Relaxed structures: AlCu

The outermost plane of Cu on both faces of a (11-20) film of AlCu was replaced by Rh, Ag or Pt. The film has 12 atoms in its cell. They relaxed, at the in-plane lattice that an earlier step gave it.

A (11-20) film of AlCu, about 8 Å thick ({110} on the underlying cubic axes), relaxed in PBEsol (VASP):
12
Lattice="4.3765 0.0008 0 -1.7358 4.446 0 0 0 19.8889" pbc="T T F"
Al 2.188 0 6.435
Cu -0.868 2.223 6.713
Cu 0 0 7.832
Al 1.32 2.223 7.809
Al 2.188 0 9.245
Cu -0.868 2.223 9.283
Cu 0 0 10.606
Al 1.32 2.223 10.644
Al 2.188 0 12.08
Cu -0.868 2.223 12.057
Cu 0 0 13.176
Al 1.32 2.223 13.454

A (11-20) film of AlCu, about 8 Å thick ({110} on the underlying cubic axes), with Rh for the outermost Cu, relaxed in PBEsol (VASP):
12
Lattice="4.3765 0.0008 0 -1.7358 4.446 0 0 0 20.0458" pbc="T T F"
Al 2.188 0 6.505
Rh -0.868 2.223 6.78
Al 1.32 2.223 7.844
Cu 0 0 8.027
Al 2.188 0 9.327
Cu -0.868 2.223 9.387
Cu 0 0 10.659
Al 1.32 2.223 10.719
Cu -0.868 2.223 12.019
Al 2.188 0 12.202
Rh 0 0 13.266
Al 1.32 2.223 13.541

A (11-20) film of AlCu, about 8 Å thick ({110} on the underlying cubic axes), with Ag for the outermost Cu, relaxed in PBEsol (VASP):
12
Lattice="4.3765 0.0008 0 -1.7358 4.446 0 0 0 20.0458" pbc="T T F"
Al 2.188 0 6.467
Ag -0.868 2.223 6.478
Cu 0 0 7.936
Al 1.32 2.223 7.924
Al 2.188 0 9.309
Cu -0.868 2.223 9.369
Cu 0 0 10.676
Al 1.32 2.223 10.737
Al 2.188 0 12.122
Cu -0.868 2.223 12.11
Ag 0 0 13.568
Al 1.32 2.223 13.579

A (11-20) film of AlCu, about 8 Å thick ({110} on the underlying cubic axes), with Pt for the outermost Cu, relaxed in PBEsol (VASP):
12
Lattice="4.3765 0.0008 0 -1.7358 4.446 0 0 0 20.0458" pbc="T T F"
Al 2.188 0 6.438
Pt -0.868 2.223 6.746
Al 1.32 2.223 7.851
Cu 0 0 7.996
Al 2.188 0 9.321
Cu -0.868 2.223 9.412
Cu 0 0 10.634
Al 1.32 2.223 10.725
Cu -0.868 2.223 12.05
Al 2.188 0 12.195
Pt 0 0 13.299
Al 1.32 2.223 13.608
